Relaxed structures: MnTiF6

Films of MnTiF6 with (001) faces were cut to different thicknesses. Each has the bulk's composition, and bare surfaces. The in-plane lattice was held at the bulk's, and all atoms relaxed.

The (001) surface of MnTiF6 (Fm-3m), 4.0 Å film, spin-polarized, relaxed in HSE06:
8
Lattice="5.6239 0 0 0 5.6239 0 0 0 16.7465" pbc="T T F"
F 0 0 6.588
Ti 0 0 8.373
F 1.369 1.369 8.373
F 4.255 1.369 8.373
Mn 2.812 2.812 8.373
F 1.369 4.255 8.373
F 4.255 4.255 8.373
F 0 0 10.158

The (001) surface of MnTiF6 (Fm-3m), 4.0 Å film, spin-polarized, relaxed in PBEsol:
8
Lattice="5.5877 0 0 0 5.5877 0 0 0 16.7465" pbc="T T F"
F 0 0 6.582
Ti 0 0 8.373
F 1.374 1.374 8.373
F 4.214 1.374 8.373
Mn 2.794 2.794 8.373
F 1.374 4.214 8.373
F 4.214 4.214 8.373
F 0 0 10.164

The (001) surface of MnTiF6 (Fm-3m), 4.0 Å film, spin-polarized, relaxed in r2SCAN:
8
Lattice="5.6015 0 0 0 5.6015 0 0 0 16.7465" pbc="T T F"
F 0 0 6.58
Ti 0 0 8.373
F 1.371 1.371 8.373
F 4.23 1.371 8.373
Mn 2.801 2.801 8.373
F 1.371 4.23 8.373
F 4.23 4.23 8.373
F 0 0 10.167

The (001) surface of MnTiF6 (Fm-3m), 4.0 Å film, spin-polarized, relaxed in r2SCAN+rVV10:
8
Lattice="5.5889 0 0 0 5.5889 0 0 0 16.7465" pbc="T T F"
F 0 0 6.58
Ti 0 0 8.373
F 1.369 1.369 8.373
F 4.22 1.369 8.373
Mn 2.794 2.794 8.373
F 1.369 4.22 8.373
F 4.22 4.22 8.373
F 0 0 10.166

The (001) surface of MnTiF6 (Fm-3m), 7.9 Å film, spin-polarized, relaxed in HSE06:
16
Lattice="5.6239 0 0 0 5.6239 0 0 0 20.6973" pbc="T T F"
F 0 0 6.405
Ti 0 0 8.152
F 1.34 1.34 8.253
F 4.284 1.34 8.253
F 1.34 4.284 8.253
F 4.284 4.284 8.253
Mn 2.812 2.812 8.583
F 0 0 10.096
F 2.812 2.812 10.601
Mn 0 0 12.114
F 1.472 1.472 12.444
F 4.152 1.472 12.444
F 1.472 4.152 12.444
F 4.152 4.152 12.444
Ti 2.812 2.812 12.545
F 2.812 2.812 14.292

The (001) surface of MnTiF6 (Fm-3m), 7.9 Å film, spin-polarized, relaxed in PBEsol:
16
Lattice="5.5877 0 0 0 5.5877 0 0 0 20.6973" pbc="T T F"
F 0 0 6.409
Ti 0 0 8.163
F 1.345 1.345 8.267
F 4.242 1.345 8.267
F 1.345 4.242 8.267
F 4.242 4.242 8.267
Mn 2.794 2.794 8.594
F 0 0 10.114
F 2.794 2.794 10.583
Mn 0 0 12.103
F 1.449 1.449 12.43
F 4.139 1.449 12.43
F 1.449 4.139 12.43
F 4.139 4.139 12.43
Ti 2.794 2.794 12.534
F 2.794 2.794 14.288

The (001) surface of MnTiF6 (Fm-3m), 7.9 Å film, spin-polarized, relaxed in r2SCAN:
16
Lattice="5.6015 0 0 0 5.6015 0 0 0 20.6973" pbc="T T F"
F 0 0 6.406
Ti 0 0 8.163
F 1.344 1.344 8.265
F 4.257 1.344 8.265
F 1.344 4.257 8.265
F 4.257 4.257 8.265
Mn 2.801 2.801 8.58
F 0 0 10.109
F 2.801 2.801 10.588
Mn 0 0 12.117
F 1.456 1.456 12.433
F 4.145 1.456 12.433
F 1.456 4.145 12.433
F 4.145 4.145 12.433
Ti 2.801 2.801 12.535
F 2.801 2.801 14.291

The (001) surface of MnTiF6 (Fm-3m), 7.9 Å film, spin-polarized, relaxed in r2SCAN+rVV10:
16
Lattice="5.5889 0 0 0 5.5889 0 0 0 20.6973" pbc="T T F"
F 0 0 6.412
Ti 0 0 8.168
F 1.343 1.343 8.272
F 4.246 1.343 8.272
F 1.343 4.246 8.272
F 4.246 4.246 8.272
Mn 2.794 2.794 8.583
F 0 0 10.111
F 2.794 2.794 10.586
Mn 0 0 12.115
F 1.452 1.452 12.426
F 4.137 1.452 12.426
F 1.452 4.137 12.426
F 4.137 4.137 12.426
Ti 2.794 2.794 12.53
F 2.794 2.794 14.285

The (001) surface of MnTiF6 (Fm-3m), 11.9 Å film, spin-polarized, relaxed in HSE06:
24
Lattice="5.6239 0 0 0 5.6239 0 0 0 24.6481" pbc="T T F"
F 0 0 6.492
Ti 0 0 8.25
F 1.342 1.342 8.288
F 4.282 1.342 8.288
F 1.342 4.282 8.288
F 4.282 4.282 8.288
Mn 2.812 2.812 8.434
F 0 0 10.171
F 2.812 2.812 10.467
Mn 0 0 12.324
F 1.496 1.496 12.324
F 4.128 1.496 12.324
Ti 2.812 2.812 12.324
F 1.496 4.128 12.324
F 4.128 4.128 12.324
F 2.812 2.812 14.181
F 0 0 14.477
Mn 2.812 2.812 16.214
Ti 0 0 16.398
F 1.342 1.342 16.36
F 4.282 1.342 16.36
F 1.342 4.282 16.36
F 4.282 4.282 16.36
F 0 0 18.156

The (001) surface of MnTiF6 (Fm-3m), 11.9 Å film, spin-polarized, relaxed in PBEsol:
24
Lattice="5.5877 0 0 0 5.5877 0 0 0 24.6481" pbc="T T F"
F 0 0 6.511
Ti 0 0 8.276
F 1.348 1.348 8.313
F 4.239 1.348 8.313
F 1.348 4.239 8.313
F 4.239 4.239 8.313
Mn 2.794 2.794 8.456
F 0 0 10.203
F 2.794 2.794 10.46
Mn 0 0 12.324
F 1.472 1.472 12.324
F 4.116 1.472 12.324
Ti 2.794 2.794 12.324
F 1.472 4.116 12.324
F 4.116 4.116 12.324
F 2.794 2.794 14.189
F 0 0 14.445
Mn 2.794 2.794 16.192
F 1.348 1.348 16.335
F 4.239 1.348 16.335
F 1.348 4.239 16.335
F 4.239 4.239 16.335
Ti 0 0 16.373
F 0 0 18.137

The (001) surface of MnTiF6 (Fm-3m), 11.9 Å film, spin-polarized, relaxed in r2SCAN:
24
Lattice="5.6015 0 0 0 5.6015 0 0 0 24.6481" pbc="T T F"
F 0 0 6.505
Ti 0 0 8.271
F 1.347 1.347 8.31
F 4.255 1.347 8.31
F 1.347 4.255 8.31
F 4.255 4.255 8.31
Mn 2.801 2.801 8.44
F 0 0 10.197
F 2.801 2.801 10.459
Mn 0 0 12.324
F 1.479 1.479 12.324
F 4.122 1.479 12.324
Ti 2.801 2.801 12.324
F 1.479 4.122 12.324
F 4.122 4.122 12.324
F 2.801 2.801 14.189
F 0 0 14.451
Mn 2.801 2.801 16.208
F 1.347 1.347 16.338
F 4.255 1.347 16.338
F 1.347 4.255 16.338
F 4.255 4.255 16.338
Ti 0 0 16.377
F 0 0 18.144

The (001) surface of MnTiF6 (Fm-3m), 11.9 Å film, spin-polarized, relaxed in r2SCAN+rVV10:
24
Lattice="5.5889 0 0 0 5.5889 0 0 0 24.6481" pbc="T T F"
F 0 0 6.519
Ti 0 0 8.286
F 1.345 1.345 8.327
F 4.244 1.345 8.327
F 1.345 4.244 8.327
F 4.244 4.244 8.327
Mn 2.794 2.794 8.447
F 0 0 10.208
F 2.794 2.794 10.461
Mn 0 0 12.324
F 1.474 1.474 12.324
F 4.115 1.474 12.324
Ti 2.794 2.794 12.324
F 1.474 4.115 12.324
F 4.115 4.115 12.324
F 2.794 2.794 14.187
F 0 0 14.44
Mn 2.794 2.794 16.201
F 1.345 1.345 16.321
F 4.244 1.345 16.321
F 1.345 4.244 16.321
F 4.244 4.244 16.321
Ti 0 0 16.362
F 0 0 18.129

The (001) surface of MnTiF6 (Fm-3m), 15.8 Å film, spin-polarized, relaxed in HSE06:
32
Lattice="5.6239 0 0 0 5.6239 0 0 0 28.599" pbc="T T F"
F 0 0 6.432
Ti 0 0 8.184
F 1.341 1.341 8.251
F 4.283 1.341 8.251
F 1.341 4.283 8.251
F 4.283 4.283 8.251
Mn 2.812 2.812 8.483
F 0 0 10.115
F 2.812 2.812 10.511
Mn 0 0 12.198
F 1.494 1.494 12.346
F 4.129 1.494 12.346
F 1.494 4.129 12.346
F 4.129 4.129 12.346
Ti 2.812 2.812 12.399
F 2.812 2.812 14.24
F 0 0 14.359
Ti 0 0 16.2
F 1.317 1.317 16.253
F 4.306 1.317 16.253
F 1.317 4.306 16.253
F 4.306 4.306 16.253
Mn 2.812 2.812 16.401
F 0 0 18.088
F 2.812 2.812 18.484
Mn 0 0 20.116
F 1.471 1.471 20.348
F 4.153 1.471 20.348
F 1.471 4.153 20.348
F 4.153 4.153 20.348
Ti 2.812 2.812 20.414
F 2.812 2.812 22.167

The (001) surface of MnTiF6 (Fm-3m), 15.8 Å film, spin-polarized, relaxed in PBEsol:
32
Lattice="5.5877 0 0 0 5.5877 0 0 0 28.599" pbc="T T F"
F 0 0 6.461
Ti 0 0 8.221
F 1.347 1.347 8.289
F 4.241 1.347 8.289
F 1.347 4.241 8.289
F 4.241 4.241 8.289
Mn 2.794 2.794 8.52
F 0 0 10.159
F 2.794 2.794 10.518
Mn 0 0 12.207
F 1.47 1.47 12.358
F 4.118 1.47 12.358
Ti 2.794 2.794 12.415
F 1.47 4.118 12.358
F 4.118 4.118 12.358
F 0 0 14.336
F 2.794 2.794 14.263
Ti 0 0 16.184
F 1.324 1.324 16.241
F 4.264 1.324 16.241
F 1.324 4.264 16.241
F 4.264 4.264 16.241
Mn 2.794 2.794 16.392
F 0 0 18.081
F 2.794 2.794 18.44
Mn 0 0 20.079
F 1.447 1.447 20.31
F 4.141 1.447 20.31
F 1.447 4.141 20.31
F 4.141 4.141 20.31
Ti 2.794 2.794 20.378
F 2.794 2.794 22.138

The (001) surface of MnTiF6 (Fm-3m), 15.8 Å film, spin-polarized, relaxed in r2SCAN:
32
Lattice="5.6015 0 0 0 5.6015 0 0 0 28.599" pbc="T T F"
F 0 0 6.451
Ti 0 0 8.212
F 1.346 1.346 8.281
F 4.256 1.346 8.281
F 1.346 4.256 8.281
F 4.256 4.256 8.281
Mn 2.801 2.801 8.498
F 0 0 10.147
F 2.801 2.801 10.514
Mn 0 0 12.211
F 1.478 1.478 12.355
F 4.124 1.478 12.355
Ti 2.801 2.801 12.408
F 1.478 4.124 12.355
F 4.124 4.124 12.355
F 0 0 14.341
F 2.801 2.801 14.258
Ti 0 0 16.19
F 1.323 1.323 16.244
F 4.278 1.323 16.244
F 1.323 4.278 16.244
F 4.278 4.278 16.244
Mn 2.801 2.801 16.388
F 0 0 18.085
F 2.801 2.801 18.452
Mn 0 0 20.101
F 1.455 1.455 20.318
F 4.146 1.455 20.318
F 1.455 4.146 20.318
F 4.146 4.146 20.318
Ti 2.801 2.801 20.387
F 2.801 2.801 22.148

The (001) surface of MnTiF6 (Fm-3m), 15.8 Å film, spin-polarized, relaxed in r2SCAN+rVV10:
32
Lattice="5.5889 0 0 0 5.5889 0 0 0 28.599" pbc="T T F"
F 0 0 6.468
Ti 0 0 8.23
F 1.344 1.344 8.301
F 4.245 1.344 8.301
F 1.344 4.245 8.301
F 4.245 4.245 8.301
Mn 2.794 2.794 8.513
F 0 0 10.161
F 2.794 2.794 10.524
Mn 0 0 12.217
F 1.473 1.473 12.363
F 4.116 1.473 12.363
Ti 2.794 2.794 12.416
F 1.473 4.116 12.363
F 4.116 4.116 12.363
F 0 0 14.335
F 2.794 2.794 14.264
Ti 0 0 16.183
F 1.322 1.322 16.235
F 4.267 1.322 16.235
F 1.322 4.267 16.235
F 4.267 4.267 16.235
Mn 2.794 2.794 16.382
F 0 0 18.075
F 2.794 2.794 18.438
Mn 0 0 20.086
F 1.451 1.451 20.298
F 4.138 1.451 20.298
F 1.451 4.138 20.298
F 4.138 4.138 20.298
Ti 2.794 2.794 20.369
F 2.794 2.794 22.131
